Orthorhombic BaZnIn2Ge from first principles

BaZnIn2Ge was built from BaMgIn2Ge (Imm2) by replacing Mg by Zn.

We optimised the atoms and lattice with plane-wave PBEsol in our DFT code, keeping the symmetry. For comparison we relaxed it with the hybrid HSE06 (our DFT code).

Computing times, on virtual CPUs of a shared AMD EPYC server
Method | k-points | One run
PBEsol (our DFT code) | 8×8×8 | 53 s on 1 CPU
r2SCAN (our DFT code) | 8×8×8 | 1.7 min on 1 CPU
HSE12s (our DFT code) | 7×7×7 | 2.1 min on 4 CPUs
HSE06 (our DFT code) | 7×7×7 | 1.9 min on 4 CPUs
One run is the wall time to compute the 5-atom cell from scratch, at fixed geometry with those k-points, plus any analysis of its bands, orbitals and charges, which differs between methods.

The plasma energy is the unscreened one, from the bands' slopes on the Fermi surface, which was sampled on a fine grid of its own, and not on the k-mesh. It is not the plasmon's energy, which is shifted by transitions between bands. Among metals that have been measured, Drude fits to optical data mostly come within 10% of such values for simple and noble metals. They are up to about 40% lower for transition metals and their compounds, and lower still for strongly correlated ones. The mean over directions is a root mean square. The product ρλ of resistivity and mean free path follows from the Fermi surface alone, which was sampled on a fine grid of its own, and not on the k-mesh. It assumes one mean free path λ for all electrons, and gives neither ρ nor λ by itself. The smaller it is, the less resistivity a thin film's or wire's surfaces add. As a guide to real films it is rough: among metals that have been measured, fits to resistivity against thickness match it for some, and are larger for most, at times tenfold. The mean over directions is a harmonic one. HSE06 tends to make a metal's bands too wide and its moments too large, so a GGA is often nearer to measurement.

Method | Formation energy (eV/atom) | Volume per atom (Å³) | Drude plasma energy (mean over directions), in eV | Resistivity times mean free path, ρλ (mean over directions), in 10⁻¹⁶ Ω m²
PBEsol | −0.344 | 25.27 | 3.47 | 29.6
HSE06 | −0.367 | 26.30 | n/a | n/a

It has no band gap in PBEsol. It has none in HSE12s or HSE06 either. r2SCAN-L in the program VASP has no result, as it failed a test of convergence.

At 0 K, PBEsol finds it unstable, with imaginary vibration at the zone centre (down to 32i cm⁻¹).

data_BaZnIn2Ge
_symmetry_space_group_name_H-M 'Imm2'
_symmetry_Int_Tables_number 44
_cell_length_a 4.701
_cell_length_b 4.793
_cell_length_c 11.217
_cell_angle_alpha 90
_cell_angle_beta 90
_cell_angle_gamma 90
loop_
_atom_site_label
_atom_site_fract_x
_atom_site_fract_y
_atom_site_fract_z
Zn1 0.5 0 0.2409
Ge1 0 0 0.6145
In1 0 0 0.3753
In2 0 0.5 0.2419
Ba1 0 0 0.0008